Tetragonal Pt2Ni2GeSi from first principles

The starting structure is a calculated one from the Open Quantum Materials Database.

Our DFT code relaxed the cell in r2SCAN, with our DFT code's soft PAW datasets, plane waves to 500 eV, Gaussian smearing of 0.1 eV. A copy was also relaxed with the hybrid HSE06 (our DFT code).

Computing times, on virtual CPUs of a shared AMD EPYC server
Method | k-points | One run
r2SCAN (our DFT code) | 11×11×6 | 59 s on 1 CPU
r2SCAN-L (VASP) | 11×11×6 | not given
LAK (VASP) | 11×11×6 | not given
HSE06 (our DFT code) | 9×9×5 | 62 s on 4 CPUs
PBEsol+DMFT (w2dynamics) | 14×14×8 | not given
One run is the wall time to compute the 6-atom cell from scratch, at fixed geometry with those k-points, plus any analysis of its bands, orbitals and charges, which differs between methods. DMFT's k-points and times are for primitive cells, which can have fewer atoms, and one run covers its bands and all the iterations of its loop.

The properties listed below are for a state with no moment on Ni. The plasma energy is the unscreened one, from the bands' slopes on the Fermi surface, which was sampled on a fine grid of its own, and not on the k-mesh. It is not the plasmon's energy, which is shifted by transitions between bands. Among metals that have been measured, Drude fits to optical data mostly come within 10% of such values for simple and noble metals. They are up to about 40% lower for transition metals and their compounds, and lower still for strongly correlated ones. The mean over directions is a root mean square. Spin-orbit coupling can matter with Pt: in tests on metals with 5d elements, it lowered the plasma energy by 5% typically and 17% at most. The resistivity is only the part that phonons cause in a perfect, ordered crystal, by the Boltzmann equation with harmonic phonons and no thermal expansion. In tests, half of 74 compounds measured 1.1 to 2 times r2SCAN's value, or 1.2 to 2.1 times PBEsol's, in part from their defects. A quarter measured more, carbides often several times as much, and a few about a third less than was computed. Spin-orbit coupling is left out, and can matter with Pt: in tests with Ta, W, Re, Ir and Pt, leaving it out put the resistivity 4 to 36% low. The mean over directions is the inverse of the mean conductivity, and is near a polycrystal's value. HSE06 tends to make a metal's bands too wide and its moments too large, so a GGA is often nearer to measurement.

The crystal is tetragonal, P4mm (No. 99), with a = 3.593 Å, c = 6.094 Å. Its sites are Si 1b (1/2, 1/2, 0.235); Ni 2c (0, 1/2, 0); Ge 1a (0, 0, 0.746); Pt 1a (0, 0, 0.345), 1b (1/2, 1/2, 0.621).

At 0 K, r2SCAN finds no imaginary vibration in a supercell of 192 atoms.

Method | Formation energy (eV/atom) | Volume per atom (Å³) | Resistivity from phonons at 300 K (mean over directions), in μΩ cm | Drude plasma energy (mean over directions), in eV
r2SCAN | −0.513 | 13.11 | 10.6 | 3.63
HSE06 | −0.639 | 12.98 | n/a | n/a

It has no band gap in r2SCAN. It has none in HSE06 either. Dynamical mean-field theory (PBEsol+DMFT in w2dynamics; U = 8.5 eV and J = 0.93 eV on Ni d) describes the paramagnet at 600 K. Such results depend on U and J. The paramagnet is a Fermi liquid. It has a mass enhancement of 1.1 and no large unscreened d moment.